Crystal record: SbGaCl6 (C2)

This crystal was modelled from InAlCl6 (C2) by replacing Al by Ga, then replacing In by Sb.

How was it computed?
Structure relaxed by HSE06+D3 in the program VASP. Also run on that structure: G0W0@HSE06 (VASP). Relaxed separately: r2SCAN+D3(BJ) (VASP).

Computing times, on virtual CPUs of a shared AMD EPYC server
Method | k-points | One run
HSE06+D3 (VASP) | 2×2×2 | 6.8 min on 1 CPU
r2SCAN+D3(BJ) (VASP) | 5×5×4 | 3.2 min on 1 CPU
r2SCAN (VASP) | 5×5×4 | 4.4 min on 1 CPU
TM (VASP) | 5×5×4 | 4 min on 1 CPU
DD-r2SCANH (VASP) | 3×3×3 | 3.4 min on 8 CPUs
G0W0@HSE06 (VASP) | 3×3×2 | 27 min on 16 CPUs
evGW@r2SCAN (VASP) | 3×3×2 | 16 min on 16 CPUs
HSE06+BSE (VASP) | 5×5×4 | 15 min on 16 CPUs
One run is the wall time to compute the 8-atom cell from scratch, at fixed geometry with those k-points, plus any analysis of its bands, orbitals and charges, which differs between methods. One run of DD-r2SCANH (VASP) leaves out the run for its permittivity. Semilocal runs correct the energies, forces and stresses of HSE06+D3 (VASP) for a coarse k-mesh, and a single run's time leaves them out. The time of a method with +BSE in its name includes its semilocal bands and screening, but not the run whose gap it borrows.

The G0W0@HSE06 gap is rough, as its basis and k-mesh aren't fully converged. Spin-orbit coupling is left out of the properties listed below, though the crystal holds Sb. Optical values are for the mean permittivity over polarisations, from direct transitions, broadened by 0.1 eV or more, and lack excitons, local fields and phonons. They have a k-mesh of their own (8×8×6), which can leave them a few per cent off. For G0W0@HSE06 they come from the transitions of r2SCAN+D3(BJ), all moved by the difference between the direct gaps, which can jump by a few tenths of an eV where that gap changes its k-point or its bands. For HSE06+D3 they come from its own bands, often on a coarser mesh. The onset of absorption is not the band gap. In tests on known crystals, it was typically 23% too low in PBEsol and 8% too low in r2SCAN, but 9% too high with the hybrid HSE06. HSE06+D3 (VASP): In tests on layered crystals, this functional mostly had a layer's own lattice within 1%, but put the layers 2 to 3% too far apart. The HSE06+D3 k-mesh is coarse, which can put its gap about 0.1 eV off.

Where are the atoms?
The crystal is monoclinic (C2). Its primitive cell in extended XYZ format, in Å:
8
Lattice="3.2341 -5.6272 -0.0054 3.2341 5.6272 -0.0054 -2.1353 0 6.0458" pbc="T T T"
Ga 3.234 1.888 -0.005
Cl 0.914 -2.066 1.414
Cl 3.419 -2.066 4.621
Cl 3.032 1.844 4.665
Cl 1.301 1.844 1.37
Cl 4.225 0.228 1.392
Cl 0.108 0.228 4.643
Sb 3.234 5.625 -0.005

What does the calculation predict?
Property | Method and value
Band gap (eV) | HSE06+D3 gives 3.91, G0W0@HSE06 gives 5.10, r2SCAN+D3(BJ) gives 3.10
Formation energy (eV/atom) | r2SCAN+D3(BJ) gives −1.150
Volume per atom (Å³) | HSE06+D3 gives 27.49, r2SCAN+D3(BJ) gives 26.21
Onset of strong absorption (10 per μm), in eV | HSE06+D3 gives 4.12, G0W0@HSE06 gives 5.37, r2SCAN+D3(BJ) gives 3.45

In HSE06+D3 the gap is indirect. evGW@r2SCAN tends to overestimate gaps. The self-consistent evGW@r2SCAN in the program VASP gives a band gap of 5.42 eV. Excitons were added by the Bethe-Salpeter equation (HSE06+BSE, in VASP), on r2SCAN bands moved rigidly to the gap of HSE06+D3. In tests, such excitons' binding energies lay 10 to 90% above those of published calculations. The ions are held still. In a polar crystal their screening weakens the real binding, at times severalfold if it is well under 1 eV. The equation's k-mesh and limited bands can put its refractive index 5% off, or 10% near the absorption edge. HSE06's gap is often 1 to 3 eV too narrow in a wide-gap crystal, and about 1 eV in a thin film, which puts the excitons too low by as much, and an index up to 15% too high. In HSE06+BSE, the lowest direct exciton's binding energy is 1.09 eV, the lowest bright exciton's energy is 3.44 eV and the mean refractive index at 589 nm is 2.18. The binding energy counts from the smallest direct gap, and that exciton is dark or weak.

What is known of its stability?
At 0 K, rev-vdW-DF2 in the program VASP finds a vibration that is very soft or unstable.